In2Ga3YN6 (P3m1)

This crystal was modelled from In2Ga3AlN6 (P3m1; itself made from InGaN2 by substitution) by replacing Al by Y.

VASP relaxed the cell in PBEsol, with PBE PAW potentials (N, Ga_d, Y_sv, In_d), a 520 eV cutoff, Gaussian smearing of 0.1 eV. That geometry also served for the hybrid HSE06@PBE (GPAW). A copy was also relaxed with the machine-learned potential PET-OMAD-S.

Computing times, on virtual CPUs of a shared server
Method | k-points | One run
PBEsol (VASP) | 12×12×2 | not given
HSE06@PBE (GPAW) | 7×7×1 | 4.4 min on 4 CPUs
PET-OMAD-S | n/a | under 1 s on 1 CPU
One run is the wall time to compute the 12-atom cell from scratch, at fixed geometry with those k-points, plus any analysis of its bands, orbitals and charges, which differs between methods.

The crystal is trigonal (P3m1). Its primitive cell in extended XYZ format, in Å:
12
Lattice="3.3936 0 0 -1.6968 2.939 0 0 0 16.5785" pbc="T T T"
N 1.697 0.98 0.734
N 0 0 3.255
N 1.697 0.98 6.42
N 0 0 8.899
N 1.697 0.98 11.86
N 0 0 14.355
Y 0 0 5.544
Ga 1.697 0.98 2.662
Ga 1.697 0.98 8.338
Ga 1.697 0.98 13.791
In 0 0 11.08
In 0 0 16.537

Y has 4 N at 2.15 to 2.29 Å; In has 4 N at 2.11 to 2.18 Å; Ga has 4 N at 1.92 to 2.05 Å.

At 0 K, PET-OMAD-S finds it unstable against strain.

Property | Method and value
Band gap (eV) | PBEsol gives 0.56, HSE06@PBE gives 1.58
Formation energy (eV/atom) | PBEsol gives −0.472, PET-OMAD-S gives −0.465
Volume per atom (Å³) | PBEsol gives 13.78, PET-OMAD-S gives 13.82
Harmonic-mean electron mass (m_e) | PBEsol gives 0.105
Harmonic-mean hole mass (m_e) | PBEsol gives 0.36

In PBEsol the gap is direct; the valence edge is mainly N p; the conduction edge is mainly N s and Ga s. The tight-binding model GFN1-xTB has no result, as it failed a test of convergence.